Mg5CdTe3Se3 (Pmm2)

Mg5CdTe3Se3 was built from Pb5CdS3Se3 (Pmm2; itself made from PbS by substitution) by replacing Pb by Mg, then replacing S by Te.

The geometry is from HSE06 (our DFT code, 420 eV cutoff) under symmetry constraints. Values from r2SCAN (our DFT code) and the machine-learned potential PET-OMat-S follow a separate relaxation.

Computing times, on virtual CPUs of a shared AMD EPYC server
Method | k-points | One run
HSE06 (our DFT code) | 7×5×2 | 79 s on 4 CPUs
HSE06 (VASP) | 5×4×2 | not given
r2SCAN (our DFT code) | 7×5×2 | 1.9 min on 1 CPU
revTPSS (VASP) | 7×5×2 | not given
HISS (our DFT code) | 4×3×1 | 80 s on 1 CPU
PET-OMat-S | n/a | under 1 s on 1 CPU
One run is the wall time to compute the 12-atom cell from scratch, at fixed geometry with those k-points, plus any analysis of its bands, orbitals and charges, which differs between methods. Semilocal runs correct the energies, forces and stresses of HSE06 (VASP) for a coarse k-mesh, and a single run's time leaves them out.

Spin-orbit coupling is left out of the properties listed below, though the crystal holds Te.

Orthorhombic, Pmm2 (No. 25), with a = 4.048 Å, b = 5.753 Å, c = 12.194 Å
Te 1c (1/2, 0, 0.8367), 1b (0, 1/2, 0.9980), 1c (1/2, 0, 0.4976)
Se 1b (0, 1/2, 0.3391), 1b (0, 1/2, 0.6601), 1c (1/2, 0, 0.1733)
Cd 1d (1/2, 1/2, 0.1768)
Mg 1a (0, 0, 0.0179), 1a (0, 0, 0.3234), 1d (1/2, 1/2, 0.4983), 1a (0, 0, 0.6683), 1d (1/2, 1/2, 0.8104)

At 0 K, PBEsol in our DFT code finds no imaginary vibration at the zone centre.

Property | HSE06 | r2SCAN | PET-OMat-S
Band gap (eV) | 0.46 | 0.28 | n/a
Formation energy (eV/atom) | −1.036 | −1.069 | −0.882
Volume per atom (Å³) | 23.67 | 23.82 | 24.25
Bulk modulus (GPa) | n/a | n/a | 52

In HSE06 the gap is indirect; the valence edge is mainly Te p. RevTPSS in the program VASP disagrees on the band gap, giving 0.00 eV. vdW-DF2 typically makes a semiconductor's gap 1.0 eV too narrow. VdW-DF2 in the program VASP disagrees on the band gap, giving 0.00 eV. Local-orbital LDA in the program CP2K has no result, as its relaxation didn't settle in 14 steps.